Relaxed structures: VAl3

A uniaxial stress strained VAl3 along [110]. Positive strain is tensile. The atoms and the rest of the lattice relaxed, so that the only stress is the imposed one.

VAl3 (I4/mmm), +1.5% uniaxial strain along [110], relaxed in r2SCAN (our DFT code):
{"group": "Fmmm", "cell": {"a": 5.291, "b": 5.374, "c": 8.219}, "sites": [["Al", "4b", 0, 0, 0.5], ["Al", "8f", 0.25, 0.25, 0.25], ["V", "4a", 0, 0, 0]]}

VAl3 (I4/mmm), +1.5% uniaxial strain along [110], relaxed in PBEsol (our DFT code):
{"group": "Fmmm", "cell": {"a": 5.282, "b": 5.366, "c": 8.225}, "sites": [["Al", "4b", 0, 0, 0.5], ["Al", "8f", 0.25, 0.25, 0.25], ["V", "4a", 0, 0, 0]]}

VAl3 (I4/mmm), +1.5% uniaxial strain along [110], relaxed in r2SCAN+D3(BJ)-ATM (our DFT code):
{"group": "Fmmm", "cell": {"a": 5.272, "b": 5.355, "c": 8.187}, "sites": [["Al", "4b", 0, 0, 0.5], ["Al", "8f", 0.25, 0.25, 0.25], ["V", "4a", 0, 0, 0]]}

VAl3 (I4/mmm), +1.5% uniaxial strain along [110], relaxed in LDA (CP2K):
{"group": "Fmmm", "cell": {"a": 5.214, "b": 5.297, "c": 8.131}, "sites": [["Al", "4b", 0, 0, 0.5], ["Al", "8f", 0.25, 0.25, 0.25], ["V", "4a", 0, 0, 0]]}

VAl3 (I4/mmm), +3% uniaxial strain along [110], relaxed in r2SCAN (our DFT code):
{"group": "Fmmm", "cell": {"a": 5.288, "b": 5.454, "c": 8.197}, "sites": [["Al", "4b", 0, 0, 0.5], ["Al", "8f", 0.25, 0.25, 0.25], ["V", "4a", 0, 0, 0]]}

VAl3 (I4/mmm), +3% uniaxial strain along [110], relaxed in PBEsol (our DFT code):
{"group": "Fmmm", "cell": {"a": 5.277, "b": 5.445, "c": 8.204}, "sites": [["Al", "4b", 0, 0, 0.5], ["Al", "8f", 0.25, 0.25, 0.25], ["V", "4a", 0, 0, 0]]}

VAl3 (I4/mmm), +3% uniaxial strain along [110], relaxed in r2SCAN+D3(BJ)-ATM (our DFT code):
{"group": "Fmmm", "cell": {"a": 5.269, "b": 5.434, "c": 8.166}, "sites": [["Al", "4b", 0, 0, 0.5], ["Al", "8f", 0.25, 0.25, 0.25], ["V", "4a", 0, 0, 0]]}

VAl3 (I4/mmm), +3% uniaxial strain along [110], relaxed in LDA (CP2K):
{"group": "Fmmm", "cell": {"a": 5.21, "b": 5.375, "c": 8.112}, "sites": [["Al", "4b", 0, 0, 0.5], ["Al", "8f", 0.25, 0.25, 0.25], ["V", "4a", 0, 0, 0]]}

VAl3 (I4/mmm), +4.5% uniaxial strain along [110], relaxed in r2SCAN (our DFT code):
{"group": "Fmmm", "cell": {"a": 5.284, "b": 5.533, "c": 8.176}, "sites": [["Al", "4b", 0, 0, 0.5], ["Al", "8f", 0.25, 0.25, 0.25], ["V", "4a", 0, 0, 0]]}

VAl3 (I4/mmm), +4.5% uniaxial strain along [110], relaxed in PBEsol (our DFT code):
{"group": "Fmmm", "cell": {"a": 5.273, "b": 5.525, "c": 8.183}, "sites": [["Al", "4b", 0, 0, 0.5], ["Al", "8f", 0.25, 0.25, 0.25], ["V", "4a", 0, 0, 0]]}

VAl3 (I4/mmm), +4.5% uniaxial strain along [110], relaxed in PBE (Quantum ESPRESSO):
{"group": "Fmmm", "cell": {"a": 5.31, "b": 5.565, "c": 8.248}, "sites": [["Al", "4b", 0, 0, 0.5], ["Al", "8f", 0.25, 0.25, 0.25], ["V", "4a", 0, 0, 0]]}

VAl3 (I4/mmm), +4.5% uniaxial strain along [110], relaxed in r2SCAN+D3(BJ)-ATM (our DFT code):
{"group": "Fmmm", "cell": {"a": 5.266, "b": 5.513, "c": 8.144}, "sites": [["Al", "4b", 0, 0, 0.5], ["Al", "8f", 0.25, 0.25, 0.25], ["V", "4a", 0, 0, 0]]}

VAl3 (I4/mmm), +4.5% uniaxial strain along [110], relaxed in LDA (CP2K):
{"group": "Fmmm", "cell": {"a": 5.205, "b": 5.454, "c": 8.092}, "sites": [["Al", "4b", 0, 0, 0.5], ["Al", "8f", 0.25, 0.25, 0.25], ["V", "4a", 0, 0, 0]]}

VAl3 (I4/mmm), +4.5% uniaxial strain along [110], other dimensions held, relaxed in r2SCAN (our DFT code):
{"group": "Fmmm", "cell": {"a": 5.295, "b": 5.533, "c": 8.24}, "sites": [["Al", "4b", 0, 0, 0.5], ["Al", "8f", 0.25, 0.25, 0.25], ["V", "4a", 0, 0, 0]]}

VAl3 (I4/mmm), +4.5% uniaxial strain along [110], other dimensions held, relaxed in PBEsol (our DFT code):
{"group": "Fmmm", "cell": {"a": 5.287, "b": 5.525, "c": 8.246}, "sites": [["Al", "4b", 0, 0, 0.5], ["Al", "8f", 0.25, 0.25, 0.25], ["V", "4a", 0, 0, 0]]}

VAl3 (I4/mmm), +4.5% uniaxial strain along [110], other dimensions held, relaxed in r2SCAN+D3(BJ)-ATM (our DFT code):
{"group": "Fmmm", "cell": {"a": 5.275, "b": 5.513, "c": 8.209}, "sites": [["Al", "4b", 0, 0, 0.5], ["Al", "8f", 0.25, 0.25, 0.25], ["V", "4a", 0, 0, 0]]}

VAl3 (I4/mmm), +4.5% uniaxial strain along [110], other dimensions held, relaxed in LDA (CP2K):
{"group": "Fmmm", "cell": {"a": 5.219, "b": 5.454, "c": 8.15}, "sites": [["Al", "4b", 0, 0, 0.5], ["Al", "8f", 0.25, 0.25, 0.25], ["V", "4a", 0, 0, 0]]}
